Relaxed structures: Ca3GeO

In Ca3GeO, a fraction x of the Ge atoms was replaced by Si. Every composition used one cell of 10 atoms with 2 of these sites, and the atoms and the lattice relaxed.

Ca3GeO (Pm-3m), relaxed in LDA (Quantum ESPRESSO):
{"group": "Pm-3m", "cell": {"a": 4.606}, "sites": [["Ca", "3c", 0, 0.5, 0.5], ["Ge", "1a", 0, 0, 0], ["O", "1b", 0.5, 0.5, 0.5]]}

Ca3GeO (Pm-3m), relaxed in BEEF-vdW (VASP):
{"group": "Pm-3m", "cell": {"a": 4.762}, "sites": [["Ca", "3c", 0, 0.5, 0.5], ["Ge", "1a", 0, 0, 0], ["O", "1b", 0.5, 0.5, 0.5]]}

Ca3GeO (Pm-3m), relaxed in MS2 (GPAW):
{"group": "Pm-3m", "cell": {"a": 4.72}, "sites": [["Ca", "3c", 0, 0.5, 0.5], ["Ge", "1a", 0, 0, 0], ["O", "1b", 0.5, 0.5, 0.5]]}

Ca3GeO (Pm-3m), relaxed in HSE12s (VASP):
{"group": "Pm-3m", "cell": {"a": 4.72}, "sites": [["Ca", "3c", 0, 0.5, 0.5], ["Ge", "1a", 0, 0, 0], ["O", "1b", 0.5, 0.5, 0.5]]}

Ca6SiGeO2 (Fm-3m), relaxed in PBEsol (VASP):
{"group": "Fm-3m", "cell": {"a": 9.341}, "sites": [["Ca", "24d", 0, 0.25, 0.25], ["Ge", "4b", 0, 0, 0.5], ["O", "8c", 0.25, 0.25, 0.25], ["Si", "4a", 0, 0, 0]]}

Ca6SiGeO2 (Fm-3m), relaxed in LDA (Quantum ESPRESSO):
{"group": "Fm-3m", "cell": {"a": 9.204}, "sites": [["Ca", "24d", 0, 0.25, 0.25], ["Ge", "4b", 0, 0, 0.5], ["O", "8c", 0.25, 0.25, 0.25], ["Si", "4a", 0, 0, 0]]}

Ca6SiGeO2 (Fm-3m), relaxed in BEEF-vdW (VASP):
{"group": "Fm-3m", "cell": {"a": 9.496}, "sites": [["Ca", "24d", 0, 0.25, 0.25], ["Ge", "4b", 0, 0, 0.5], ["O", "8c", 0.25, 0.25, 0.25], ["Si", "4a", 0, 0, 0]]}

Ca6SiGeO2 (Fm-3m), relaxed in MS2 (GPAW):
{"group": "Fm-3m", "cell": {"a": 9.425}, "sites": [["Ca", "24d", 0, 0.25, 0.25], ["Ge", "4b", 0, 0, 0.5], ["O", "8c", 0.25, 0.25, 0.25], ["Si", "4a", 0, 0, 0]]}

Ca6SiGeO2 (Fm-3m), relaxed in HSE12s (VASP):
{"group": "Fm-3m", "cell": {"a": 9.424}, "sites": [["Ca", "24d", 0, 0.25, 0.25], ["Ge", "4b", 0, 0, 0.5], ["O", "8c", 0.25, 0.25, 0.25], ["Si", "4a", 0, 0, 0]]}

Ca3SiO (Pm-3m), relaxed in BEEF-vdW (VASP):
{"group": "Pm-3m", "cell": {"a": 4.735}, "sites": [["Ca", "3c", 0, 0.5, 0.5], ["O", "1b", 0.5, 0.5, 0.5], ["Si", "1a", 0, 0, 0]]}

Ca3SiO (Pm-3m), relaxed in HSE12s (VASP):
{"group": "Pm-3m", "cell": {"a": 4.705}, "sites": [["Ca", "3c", 0, 0.5, 0.5], ["O", "1b", 0.5, 0.5, 0.5], ["Si", "1a", 0, 0, 0]]}
